Relaxed structures: MnPd14Ga

In MnPd14Ga, one Pd atom in 28 (site 2 of 5) was replaced by Zn or Cd. All runs used one cell of 32 atoms, in which the atoms and the lattice relaxed.

MnPd14Ga (P4/mmm), spin-polarized, relaxed in PBEsol:
{"group": "P4/mmm", "cell": {"a": 5.481, "c": 7.688}, "sites": [["Ga", "1c", 0.5, 0.5, 0], ["Mn", "1a", 0, 0, 0], ["Pd", "1b", 0, 0, 0.5], ["Pd", "1d", 0.5, 0.5, 0.5], ["Pd", "2e", 0, 0.5, 0.5], ["Pd", "2f", 0, 0.5, 0], ["Pd", "8r", 0.2503, 0.2503, 0.2446]]}

Zn substituting for Pd (site 2 of 5) in MnPd14Ga (P4/mmm), 1 in 28, spin-polarized, relaxed in PBEsol:
{"group": "I4/mmm", "cell": {"a": 7.757, "c": 15.311}, "sites": [["Ga", "4e", 0, 0, 0.251], ["Mn", "4d", 0, 0.5, 0.25], ["Pd", "2b", 0, 0, 0.5], ["Pd", "4c", 0, 0.5, 0], ["Pd", "8f", 0.25, 0.25, 0.25], ["Pd", "8h", 0.2484, 0.2484, 0], ["Pd", "16n", 0, 0.2481, 0.1264], ["Pd", "16n", 0, 0.2502, 0.3728], ["Zn", "2a", 0, 0, 0]]}

Cd substituting for Pd (site 2 of 5) in MnPd14Ga (P4/mmm), 1 in 28, spin-polarized, relaxed in PBEsol:
{"group": "I4/mmm", "cell": {"a": 7.793, "c": 15.333}, "sites": [["Cd", "2a", 0, 0, 0], ["Ga", "4e", 0, 0, 0.2498], ["Mn", "4d", 0, 0.5, 0.25], ["Pd", "2b", 0, 0, 0.5], ["Pd", "4c", 0, 0.5, 0], ["Pd", "8f", 0.25, 0.25, 0.25], ["Pd", "8h", 0.2475, 0.2475, 0.5], ["Pd", "16n", 0, 0.2492, 0.3721], ["Pd", "16n", 0, 0.252, 0.1281]]}
